Relaxed structures: K2SiF6

In K2SiF6, every K atom was replaced by Rb, Cs or Tl. Each began in the structure of K2SiF6, and the atoms and the lattice relaxed within its symmetry.

K2SiF6 (Fm-3m), relaxed in PBE (GPAW):
{"group": "Fm-3m", "cell": {"a": 8.194}, "sites": [["F", "24e", 0, 0, 0.2106], ["K", "8c", 0.25, 0.25, 0.25], ["Si", "4a", 0, 0, 0]]}

Rb2SiF6 (Fm-3m), relaxed in PBEsol (VASP):
{"group": "Fm-3m", "cell": {"a": 8.399}, "sites": [["F", "24e", 0, 0, 0.2037], ["Rb", "8c", 0.25, 0.25, 0.25], ["Si", "4a", 0, 0, 0]]}

Rb2SiF6 (Fm-3m), relaxed in PBE (GPAW):
{"group": "Fm-3m", "cell": {"a": 8.548}, "sites": [["F", "24e", 0, 0, 0.2022], ["Rb", "8c", 0.25, 0.25, 0.25], ["Si", "4a", 0, 0, 0]]}

Cs2SiF6 (Fm-3m), relaxed in PBE (GPAW):
{"group": "Fm-3m", "cell": {"a": 9.003}, "sites": [["Cs", "8c", 0.25, 0.25, 0.25], ["F", "24e", 0, 0, 0.1922], ["Si", "4a", 0, 0, 0]]}

Tl2SiF6 (Fm-3m), relaxed in PBEsol (VASP):
{"group": "Fm-3m", "cell": {"a": 8.399}, "sites": [["F", "24e", 0, 0, 0.2039], ["Si", "4a", 0, 0, 0], ["Tl", "8c", 0.25, 0.25, 0.25]]}

Tl2SiF6 (Fm-3m), relaxed in PBE (GPAW):
{"group": "Fm-3m", "cell": {"a": 8.598}, "sites": [["F", "24e", 0, 0, 0.2012], ["Si", "4a", 0, 0, 0], ["Tl", "8c", 0.25, 0.25, 0.25]]}

Tl2SiF6 (Fm-3m), held on the lattice of K2SiF6, relaxed in PBEsol (VASP):
{"group": "Fm-3m", "cell": {"a": 8.071}, "sites": [["F", "24e", 0, 0, 0.2116], ["Si", "4a", 0, 0, 0], ["Tl", "8c", 0.25, 0.25, 0.25]]}

Tl2SiF6 (Fm-3m), held on the lattice of K2SiF6, relaxed in PBE (GPAW):
{"group": "Fm-3m", "cell": {"a": 8.194}, "sites": [["F", "24e", 0, 0, 0.2103], ["Si", "4a", 0, 0, 0], ["Tl", "8c", 0.25, 0.25, 0.25]]}
